Relaxed structures: Y5ScSb6

Biaxial strain was applied to Y5ScSb6 in the (001) plane. Positive strain is tensile. Indices refer to the conventional cell of the ordered crystal (C2/m). On the cubic axes of the simpler crystal in which Sc and Y aren't told apart, (001) is of the type {111}. The atoms and the rest of the lattice relaxed, so that the only stress is the imposed one.

Y5ScSb6 (C2/m), relaxed in PBEsol (VASP):
{"group": "C2/m", "cell": {"a": 7.431, "b": 12.876, "c": 7.441, "beta": 109.52}, "sites": [["Sb", "4i", 0.2419, 0.5, 0.2523], ["Sb", "8j", 0.2434, 0.3373, 0.7437], ["Sc", "2d", 0, 0.5, 0.5], ["Y", "2a", 0, 0, 0], ["Y", "4g", 0, 0.3297, 0], ["Y", "4h", 0, 0.1654, 0.5]]}

Y5ScSb6 (C2/m), -1.5% biaxial strain in the (001) plane, relaxed in r2SCAN (VASP):
{"group": "C2/m", "cell": {"a": 7.431, "b": 12.869, "c": 7.627, "beta": 108.97}, "sites": [["Sb", "4i", 0.2426, 0.5, 0.2529], ["Sb", "8j", 0.2439, 0.3372, 0.7444], ["Sc", "2d", 0, 0.5, 0.5], ["Y", "2a", 0, 0, 0], ["Y", "4g", 0, 0.3304, 0], ["Y", "4h", 0, 0.1657, 0.5]]}

Y5ScSb6 (C2/m), -1.5% biaxial strain in the (001) plane, relaxed in PBEsol (VASP):
{"group": "C2/m", "cell": {"a": 7.32, "b": 12.683, "c": 7.535, "beta": 108.96}, "sites": [["Sb", "4i", 0.2417, 0.5, 0.2523], ["Sb", "8j", 0.2433, 0.3374, 0.7437], ["Sc", "2d", 0, 0.5, 0.5], ["Y", "2a", 0, 0, 0], ["Y", "4g", 0, 0.3295, 0], ["Y", "4h", 0, 0.1654, 0.5]]}

Y5ScSb6 (C2/m), -0.75% biaxial strain in the (001) plane, relaxed in r2SCAN (VASP):
{"group": "C2/m", "cell": {"a": 7.488, "b": 12.967, "c": 7.589, "beta": 109.22}, "sites": [["Sb", "4i", 0.2427, 0.5, 0.253], ["Sb", "8j", 0.244, 0.3372, 0.7444], ["Sc", "2d", 0, 0.5, 0.5], ["Y", "2a", 0, 0, 0], ["Y", "4g", 0, 0.3305, 0], ["Y", "4h", 0, 0.1657, 0.5]]}

Y5ScSb6 (C2/m), -0.75% biaxial strain in the (001) plane, relaxed in PBEsol (VASP):
{"group": "C2/m", "cell": {"a": 7.375, "b": 12.78, "c": 7.489, "beta": 109.23}, "sites": [["Sb", "4i", 0.2418, 0.5, 0.2523], ["Sb", "8j", 0.2433, 0.3374, 0.7437], ["Sc", "2d", 0, 0.5, 0.5], ["Y", "2a", 0, 0, 0], ["Y", "4g", 0, 0.3296, 0], ["Y", "4h", 0, 0.1654, 0.5]]}

Y5ScSb6 (C2/m), +0.75% biaxial strain in the (001) plane, relaxed in r2SCAN (VASP):
{"group": "C2/m", "cell": {"a": 7.601, "b": 13.163, "c": 7.511, "beta": 109.73}, "sites": [["Sb", "4i", 0.243, 0.5, 0.2532], ["Sb", "8j", 0.2441, 0.3371, 0.7445], ["Sc", "2d", 0, 0.5, 0.5], ["Y", "2a", 0, 0, 0], ["Y", "4g", 0, 0.3307, 0], ["Y", "4h", 0, 0.1658, 0.5]]}

Y5ScSb6 (C2/m), +0.75% biaxial strain in the (001) plane, relaxed in PBEsol (VASP):
{"group": "C2/m", "cell": {"a": 7.487, "b": 12.973, "c": 7.393, "beta": 109.82}, "sites": [["Sb", "4i", 0.242, 0.5, 0.2523], ["Sb", "8j", 0.2434, 0.3373, 0.7437], ["Sc", "2d", 0, 0.5, 0.5], ["Y", "2a", 0, 0, 0], ["Y", "4g", 0, 0.3297, 0], ["Y", "4h", 0, 0.1654, 0.5]]}

Y5ScSb6 (C2/m), +1.5% biaxial strain in the (001) plane, relaxed in r2SCAN (VASP):
{"group": "C2/m", "cell": {"a": 7.658, "b": 13.261, "c": 7.472, "beta": 110.0}, "sites": [["Sb", "4i", 0.2431, 0.5, 0.2533], ["Sb", "8j", 0.2442, 0.3371, 0.7445], ["Sc", "2d", 0, 0.5, 0.5], ["Y", "2a", 0, 0, 0], ["Y", "4g", 0, 0.3309, 0], ["Y", "4h", 0, 0.1658, 0.5]]}

Y5ScSb6 (C2/m), +1.5% biaxial strain in the (001) plane, relaxed in PBEsol (VASP):
{"group": "C2/m", "cell": {"a": 7.542, "b": 13.069, "c": 7.346, "beta": 110.12}, "sites": [["Sb", "4i", 0.2421, 0.5, 0.2524], ["Sb", "8j", 0.2435, 0.3373, 0.7436], ["Sc", "2d", 0, 0.5, 0.5], ["Y", "2a", 0, 0, 0], ["Y", "4g", 0, 0.3298, 0], ["Y", "4h", 0, 0.1654, 0.5]]}

Y5ScSb6 (C2/m), +1.5% biaxial strain in the (001) plane, other dimensions held, relaxed in r2SCAN (VASP):
{"group": "C2/m", "cell": {"a": 7.658, "b": 13.261, "c": 7.563, "beta": 109.74}, "sites": [["Sb", "4i", 0.2432, 0.5, 0.2534], ["Sb", "8j", 0.2443, 0.337, 0.7447], ["Sc", "2d", 0, 0.5, 0.5], ["Y", "2a", 0, 0, 0], ["Y", "4g", 0, 0.331, 0], ["Y", "4h", 0, 0.1659, 0.5]]}

Y5ScSb6 (C2/m), +1.5% biaxial strain in the (001) plane, other dimensions held, relaxed in PBEsol (VASP):
{"group": "C2/m", "cell": {"a": 7.542, "b": 13.069, "c": 7.454, "beta": 109.79}, "sites": [["Sb", "4i", 0.2423, 0.5, 0.2526], ["Sb", "8j", 0.2436, 0.3372, 0.7439], ["Sc", "2d", 0, 0.5, 0.5], ["Y", "2a", 0, 0, 0], ["Y", "4g", 0, 0.3301, 0], ["Y", "4h", 0, 0.1655, 0.5]]}
